Computed properties of MnFe2CoNi8 (C2/m)

The starting structure is that of Ni3Fe (Pm-3m), with 1/3 of the Fe replaced by Mn and 1/9 of the Ni replaced by Co in one ordered arrangement.

VASP relaxed the cell in PBE, with PBE PAW potentials (Mn_pv, Fe, Co, Ni), a 500 eV cutoff, Gaussian smearing of 0.1 eV. A copy was also relaxed with the machine-learned potential SevenNet-0.

Computing times, on virtual CPUs of a shared server
Method | k-points | One run
PBE (VASP) | 7×7×5 | 2.7 min on 16 CPUs
SevenNet-0 | n/a | under 1 s on 1 CPU
One run is the wall time to compute the 12-atom cell from scratch, at fixed geometry with those k-points, plus any analysis of its bands, orbitals and charges, which differs between methods.

The density of states is a broadened average over interpolated bands, and can be 20% or more from the value at the Fermi level itself. The formation energy's elemental references include antiferromagnetic fcc Mn. The spins were started parallel, and another order may lie lower.

The crystal is monoclinic (C2/m). Its primitive cell in extended XYZ format, in Å:
12
Lattice="-4.3602 2.5009 0 -4.3602 -2.5009 0 -0.0676 0 6.1504" pbc="T T T"
Mn -4.394 0 3.075
Fe -7.336 0 5.1
Fe -1.452 0 1.05
Co -0.034 0 3.075
Ni -5.149 -1.254 5.136
Ni -5.149 1.254 5.136
Ni -2.955 0 5.138
Ni -3.639 1.254 1.014
Ni -3.639 -1.254 1.014
Ni -5.833 0 1.012
Ni -2.214 -1.25 3.075
Ni -2.214 1.25 3.075

Property | Method and value
Formation energy (eV/atom) | PBE gives −0.085, SevenNet-0 gives −0.038
Spin moment per atom (μB) | PBE gives 1.27
Volume per atom (Å³) | PBE gives 11.18, SevenNet-0 gives 11.12
Bulk modulus (GPa) | SevenNet-0 gives 174
Density of states within 0.4 eV of E_F (states/eV per atom) | PBE gives 0.87

It has no band gap in PBE, and the states at the Fermi level are mainly Ni d.

At 0 K, SevenNet-0 finds no imaginary vibration in a supercell of 48 atoms.